Relaxed structures: PbSe

Biaxial strain was applied to a sheet of PbSe in its plane. Positive strain is tensile. Only the atoms relaxed in the strained cells.

A sheet of PbSe, -2% biaxial strain in its plane, relaxed in PBEsol (GPAW):
4
Lattice="0 4.236 0 -4.236 0 0 0 0 16.0918" pbc="T T F"
Se -1.855 1.059 6.635
Pb -3.973 3.177 6.652
Pb -1.855 1.059 9.44
Se -3.973 3.177 9.457

A sheet of PbSe, -1% biaxial strain in its plane, relaxed in PBEsol (GPAW):
4
Lattice="0 4.2792 0 -4.2792 0 0 0 0 16.0918" pbc="T T F"
Se -1.874 1.07 6.633
Pb -4.014 3.209 6.663
Pb -1.874 1.07 9.428
Se -4.014 3.209 9.459

A sheet of PbSe, +1% biaxial strain in its plane, relaxed in PBEsol (GPAW):
4
Lattice="0 4.3657 0 -4.3657 0 0 0 0 16.0918" pbc="T T F"
Se -1.912 1.091 6.634
Pb -4.095 3.274 6.68
Pb -1.912 1.091 9.412
Se -4.095 3.274 9.458

A sheet of PbSe, +2% biaxial strain in its plane, relaxed in PBEsol (GPAW):
4
Lattice="0 4.4089 0 -4.4089 0 0 0 0 16.0918" pbc="T T F"
Se -1.931 1.102 6.636
Pb -4.135 3.307 6.687
Pb -1.931 1.102 9.404
Se -4.135 3.307 9.456
